Relaxed structures: BaMgS2

The outermost plane of Ba on both faces of a (001) film of BaMgS2 was replaced by Ca, Sr or Pb. The film has 8 atoms in its cell. They relaxed, at the in-plane lattice that an earlier step gave it.

A (001) film of BaMgS2, about 9 Å thick (on the ordered crystal's own axes), relaxed in PBEsol (GPAW):
8
Lattice="4.1733 0 0 0 5.0162 0 0 0 19.5914" pbc="T T F"
S 2.087 2.508 6.48
Ba 0 0 6.764
Mg 2.087 2.508 8.919
S 2.087 0 9.205
S 0 2.508 10.387
Mg 0 0 10.672
Ba 2.087 2.508 12.828
S 0 0 13.112

A (001) film of BaMgS2, about 9 Å thick (on the ordered crystal's own axes), relaxed in LDA (VASP):
8
Lattice="4.1733 0 0 0 5.0162 0 0 0 19.5914" pbc="T T F"
S 2.087 2.508 6.533
Ba 0 0 6.822
Mg 2.087 2.508 8.939
S 2.087 0 9.223
S 0 2.508 10.369
Mg 0 0 10.652
Ba 2.087 2.508 12.769
S 0 0 13.058

A (001) film of BaMgS2, about 9 Å thick (on the ordered crystal's own axes), relaxed in r2SCAN (our DFT code):
8
Lattice="4.1733 0 0 0 5.0162 0 0 0 19.5914" pbc="T T F"
S 2.087 2.508 6.466
Ba 0 0 6.716
Mg 2.087 2.508 8.924
S 2.087 0 9.201
S 0 2.508 10.391
Mg 0 0 10.668
Ba 2.087 2.508 12.875
S 0 0 13.125

A (001) film of BaMgS2, about 9 Å thick (on the ordered crystal's own axes), relaxed in WC (SIESTA):
8
Lattice="4.1733 0 0 0 5.0162 0 0 0 19.5914" pbc="T T F"
S 2.087 2.508 6.439
Ba 0 0 6.744
Mg 2.087 2.508 8.9
S 2.087 0 9.182
S 0 2.508 10.41
Mg 0 0 10.691
Ba 2.087 2.508 12.847
S 0 0 13.153

A (001) film of BaMgS2, about 9 Å thick (on the ordered crystal's own axes), with Ca for the outermost Ba, relaxed in PBEsol (GPAW):
8
Lattice="4.1733 0 0 0 5.0162 0 0 0 19.6171" pbc="T T F"
S 2.087 2.508 6.564
Ca 0 0 6.976
Mg 2.087 2.508 8.952
S 2.087 0 9.115
S 0 2.508 10.502
Mg 0 0 10.665
Ca 2.087 2.508 12.641
S 0 0 13.053

A (001) film of BaMgS2, about 9 Å thick (on the ordered crystal's own axes), with Ca for the outermost Ba, relaxed in LDA (VASP):
8
Lattice="4.1733 0 0 0 5.0162 0 0 0 19.6171" pbc="T T F"
S 2.087 2.508 6.616
Ca 0 0 7.029
Mg 2.087 2.508 8.976
S 2.087 0 9.125
S 0 2.508 10.492
Mg 0 0 10.641
Ca 2.087 2.508 12.588
S 0 0 13.001

A (001) film of BaMgS2, about 9 Å thick (on the ordered crystal's own axes), with Ca for the outermost Ba, relaxed in r2SCAN (our DFT code):
8
Lattice="4.1733 0 0 0 5.0162 0 0 0 19.6171" pbc="T T F"
S 2.087 2.508 6.551
Ca 0 0 6.938
Mg 2.087 2.508 8.948
S 2.087 0 9.118
S 0 2.508 10.5
Mg 0 0 10.669
Ca 2.087 2.508 12.679
S 0 0 13.067

A (001) film of BaMgS2, about 9 Å thick (on the ordered crystal's own axes), with Ca for the outermost Ba, relaxed in WC (SIESTA):
8
Lattice="4.1733 0 0 0 5.0162 0 0 0 19.6171" pbc="T T F"
S 2.087 2.508 6.522
Ca 0 0 6.951
Mg 2.087 2.508 8.932
S 2.087 0 9.096
S 0 2.508 10.521
Mg 0 0 10.685
Ca 2.087 2.508 12.666
S 0 0 13.095

A (001) film of BaMgS2, about 9 Å thick (on the ordered crystal's own axes), with Sr for the outermost Ba, relaxed in PBEsol (GPAW):
8
Lattice="4.1733 0 0 0 5.0162 0 0 0 19.6171" pbc="T T F"
S 2.087 2.508 6.528
Sr 0 0 6.874
Mg 2.087 2.508 8.943
S 2.087 0 9.167
S 0 2.508 10.45
Mg 0 0 10.675
Sr 2.087 2.508 12.743
S 0 0 13.09

A (001) film of BaMgS2, about 9 Å thick (on the ordered crystal's own axes), with Sr for the outermost Ba, relaxed in LDA (VASP):
8
Lattice="4.1733 0 0 0 5.0162 0 0 0 19.6171" pbc="T T F"
S 2.087 2.508 6.577
Sr 0 0 6.925
Mg 2.087 2.508 8.963
S 2.087 0 9.183
S 0 2.508 10.434
Mg 0 0 10.654
Sr 2.087 2.508 12.692
S 0 0 13.04

A (001) film of BaMgS2, about 9 Å thick (on the ordered crystal's own axes), with Sr for the outermost Ba, relaxed in r2SCAN (our DFT code):
8
Lattice="4.1733 0 0 0 5.0162 0 0 0 19.6171" pbc="T T F"
S 2.087 2.508 6.513
Sr 0 0 6.834
Mg 2.087 2.508 8.942
S 2.087 0 9.166
S 0 2.508 10.451
Mg 0 0 10.675
Sr 2.087 2.508 12.783
S 0 0 13.104

A (001) film of BaMgS2, about 9 Å thick (on the ordered crystal's own axes), with Sr for the outermost Ba, relaxed in WC (SIESTA):
8
Lattice="4.1733 0 0 0 5.0162 0 0 0 19.6171" pbc="T T F"
S 2.087 2.508 6.484
Sr 0 0 6.85
Mg 2.087 2.508 8.922
S 2.087 0 9.147
S 0 2.508 10.47
Mg 0 0 10.695
Sr 2.087 2.508 12.767
S 0 0 13.133

A (001) film of BaMgS2, about 9 Å thick (on the ordered crystal's own axes), with Pb for the outermost Ba, relaxed in PBEsol (GPAW):
8
Lattice="4.1733 0 0 0 5.0162 0 0 0 19.6171" pbc="T T F"
S 2.087 2.508 6.558
Pb 0 0 6.876
Mg 2.087 2.508 8.95
S 2.087 0 9.114
S 0 2.508 10.503
Mg 0 0 10.667
Pb 2.087 2.508 12.741
S 0 0 13.059

A (001) film of BaMgS2, about 9 Å thick (on the ordered crystal's own axes), with Pb for the outermost Ba, relaxed in LDA (VASP):
8
Lattice="4.1733 0 0 0 5.0162 0 0 0 19.6171" pbc="T T F"
S 2.087 2.508 6.609
Pb 0 0 6.922
Mg 2.087 2.508 8.976
S 2.087 0 9.129
S 0 2.508 10.488
Mg 0 0 10.641
Pb 2.087 2.508 12.695
S 0 0 13.009

A (001) film of BaMgS2, about 9 Å thick (on the ordered crystal's own axes), with Pb for the outermost Ba, relaxed in r2SCAN (our DFT code):
8
Lattice="4.1733 0 0 0 5.0162 0 0 0 19.6171" pbc="T T F"
S 2.087 2.508 6.542
Pb 0 0 6.827
Mg 2.087 2.508 8.945
S 2.087 0 9.122
S 0 2.508 10.495
Mg 0 0 10.672
Pb 2.087 2.508 12.79
S 0 0 13.075

A (001) film of BaMgS2, about 9 Å thick (on the ordered crystal's own axes), with Pb for the outermost Ba, relaxed in WC (SIESTA):
8
Lattice="4.1733 0 0 0 5.0162 0 0 0 19.6171" pbc="T T F"
S 2.087 2.508 6.507
Pb 0 0 6.822
Mg 2.087 2.508 8.927
S 2.087 0 9.099
S 0 2.508 10.518
Mg 0 0 10.69
Pb 2.087 2.508 12.795
S 0 0 13.111
